Relaxed structures: Ga2AlAsSb2

One point defect at a time was put into Ga2AlAsSb2: Al vacancy; Al-on-As antisite; Sb vacancy (next to 3 Al and 1 Ga). The perfect cell has 24 atoms. Its lattice was held, and the atoms relaxed.

A neutral Al vacancy in Ga2AlAsSb2 (P3m1), 24-atom cell, relaxed in r2SCAN (VASP):
{"group": "P3m1", "cell": {"a": 8.499, "c": 10.38}, "sites": [["Al", "3d", 0.5025, 0.0049, 0.3234], ["As", "1a", 0, 0, 0.1026], ["As", "3d", 0.0006, 0.5003, 0.0838], ["Ga", "1b", "1/3", "2/3", 0.6709], ["Ga", "1c", "2/3", "1/3", 0.0099], ["Ga", "3d", 0.1623, 0.3245, 0.0176], ["Ga", "3d", 0.3308, 0.1654, 0.6592], ["Sb", "1b", "1/3", "2/3", 0.4124], ["Sb", "1c", "2/3", "1/3", 0.7494], ["Sb", "3d", 0.165, 0.3301, 0.757], ["Sb", "3d", 0.3007, 0.1503, 0.4037]]}

A neutral Al vacancy in Ga2AlAsSb2 (P3m1), 24-atom cell, relaxed in PBEsol (VASP):
{"group": "P3m1", "cell": {"a": 8.478, "c": 10.353}, "sites": [["Al", "3d", 0.5043, 0.0085, 0.325], ["As", "1a", 0, 0, 0.1108], ["As", "3d", 0.0005, 0.5003, 0.0839], ["Ga", "1b", "1/3", "2/3", 0.6714], ["Ga", "1c", "2/3", "1/3", 0.0101], ["Ga", "3d", 0.1617, 0.3234, 0.021], ["Ga", "3d", 0.3301, 0.1651, 0.655], ["Sb", "1b", "1/3", "2/3", 0.4127], ["Sb", "1c", "2/3", "1/3", 0.7475], ["Sb", "3d", 0.164, 0.3281, 0.7587], ["Sb", "3d", 0.2857, 0.1429, 0.3988]]}

A neutral Al-on-As antisite in Ga2AlAsSb2 (P3m1), 24-atom cell, relaxed in r2SCAN (VASP):
{"group": "P3m1", "cell": {"a": 8.499, "c": 10.38}, "sites": [["Al", "1b", "1/3", "2/3", 0.0779], ["Al", "1b", "1/3", "2/3", 0.3273], ["Al", "3d", 0.3327, 0.1664, 0.3166], ["As", "3d", 0.3351, 0.1675, 0.0798], ["Ga", "1a", 0, 0, 0.0127], ["Ga", "1c", "2/3", "1/3", 0.6611], ["Ga", "3d", 0.0023, 0.5012, 0.0171], ["Ga", "3d", 0.1671, 0.3342, 0.6685], ["Sb", "1a", 0, 0, 0.7568], ["Sb", "1c", "2/3", "1/3", 0.4073], ["Sb", "3d", 0.1659, 0.3317, 0.4127], ["Sb", "3d", 0.5012, 0.0024, 0.7576]]}

A neutral Al-on-As antisite in Ga2AlAsSb2 (P3m1), 24-atom cell, relaxed in PBEsol (VASP):
{"group": "P3m1", "cell": {"a": 8.478, "c": 10.353}, "sites": [["Al", "1b", "1/3", "2/3", 0.0755], ["Al", "1b", "1/3", "2/3", 0.3251], ["Al", "3d", 0.3322, 0.1661, 0.3164], ["As", "3d", 0.3351, 0.1675, 0.0786], ["Ga", "1a", 0, 0, 0.0128], ["Ga", "1c", "2/3", "1/3", 0.6609], ["Ga", "3d", 0.0021, 0.501, 0.0179], ["Ga", "3d", 0.1672, 0.3344, 0.6691], ["Sb", "1a", 0, 0, 0.7569], ["Sb", "1c", "2/3", "1/3", 0.4073], ["Sb", "3d", 0.1661, 0.3323, 0.4134], ["Sb", "3d", 0.5014, 0.0027, 0.7586]]}

A neutral Sb vacancy (next to 3 Al and 1 Ga) in Ga2AlAsSb2 (P3m1), 24-atom cell, relaxed in r2SCAN (VASP):
{"group": "P3m1", "cell": {"a": 8.499, "c": 10.38}, "sites": [["Al", "1c", "2/3", "1/3", 0.3131], ["Al", "3d", 0.1685, 0.337, 0.3277], ["As", "1c", "2/3", "1/3", 0.0747], ["As", "3d", 0.1641, 0.3282, 0.09], ["Ga", "1a", 0, 0, 0.5997], ["Ga", "1b", "1/3", "2/3", 0.0188], ["Ga", "3d", 0.329, 0.1645, 0.0088], ["Ga", "3d", 0.5038, 0.0077, 0.6791], ["Sb", "1b", "1/3", "2/3", 0.7575], ["Sb", "3d", 0.3115, 0.1558, 0.7493], ["Sb", "3d", 0.5032, 0.0063, 0.42]]}

A neutral Sb vacancy (next to 3 Al and 1 Ga) in Ga2AlAsSb2 (P3m1), 24-atom cell, relaxed in PBEsol (VASP):
{"group": "P3m1", "cell": {"a": 8.478, "c": 10.353}, "sites": [["Al", "1c", "2/3", "1/3", 0.3122], ["Al", "3d", 0.1654, 0.3309, 0.3306], ["As", "1c", "2/3", "1/3", 0.0716], ["As", "3d", 0.1639, 0.3277, 0.0906], ["Ga", "1a", 0, 0, 0.5887], ["Ga", "1b", "1/3", "2/3", 0.0213], ["Ga", "3d", 0.3278, 0.1639, 0.0079], ["Ga", "3d", 0.5045, 0.009, 0.6807], ["Sb", "1b", "1/3", "2/3", 0.7584], ["Sb", "3d", 0.3064, 0.1532, 0.7475], ["Sb", "3d", 0.5032, 0.0065, 0.4213]]}
